Computed properties of Ba2Hg4Si3GeO14 (Pm)

Ba2Hg4Si3GeO14 was built from BaZn2Si2O7 (Cmc21) by replacing 25% of the Si by Ge in an ordered pattern, then replacing Zn by Hg.

Method
Structure relaxed by r2SCAN in the program VASP. Also run on that structure: the hybrid HSE06 (VASP).

Computing times, on virtual CPUs of a shared Intel Xeon server
Method | k-points | One run
r2SCAN (VASP) | 3×3×3 | not given
r2SCAN (GPAW) | 3×3×3 | 23 min on 8 CPUs
mBJ (VASP) | 3×3×3 | not given
DD-PBE0 (VASP) | 2×2×2 | not given
HSE06 (VASP) | 2×2×2 | not given
One run is the wall time to compute the 24-atom cell from scratch, at fixed geometry with those k-points, plus any analysis of its bands, orbitals and charges, which differs between methods. One run of DD-PBE0 (VASP) leaves out the run for its permittivity.

The cell's proportions changed by 23% as it relaxed. Spin-orbit coupling is left out of the properties listed below, though the crystal holds Hg.

Structure
The crystal is monoclinic, Pm (No. 6), with a = 7.108 Å, b = 7.179 Å, c = 7.971 Å, β = 115.8°. Its sites are O 1a (0.572, 0, 0.002), 1b (0.416, 1/2, 0.987), 2c (0.904, 0.209, 0.282), 2c (0.103, 0.309, 0.734), 2c (0.752, 0.185, 0.821), 2c (0.242, 0.315, 0.174), 1a (0.617, 0, 0.370), 1b (0.369, 1/2, 0.640), 1a (0.381, 0, 0.644), 1b (0.608, 1/2, 0.352); Ge 1a (0.766, 0, 0.240); Si 1b (0.235, 1/2, 0.765), 1a (0.618, 0, 0.815), 1b (0.377, 1/2, 0.177); Hg 2c (0.261, 0.239, 0.451), 2c (0.763, 0.265, 0.548); Ba 1b (0.826, 1/2, 0.035), 1a (0.166, 0, 0.954).

Properties
Property | r2SCAN | HSE06
Band gap (eV) | 1.34 | 2.39
Formation energy (eV/atom) | −2.060 | n/a
Volume per atom (Å³) | 15.26 | n/a
Harmonic-mean electron mass (m_e) | 0.420 | n/a

In r2SCAN the gap is indirect; the valence edge is mainly O p and Hg d; the conduction edge is mainly Hg s and O p. The hybrid DD-PBE0 in the program VASP disagrees on the band gap, giving 3.06 eV. TASK in the program GPAW has no result, as it didn't converge within the allowed steps. The machine-learned potential MACE-MPA-0 has no result, as it relaxes the crystal to another structure.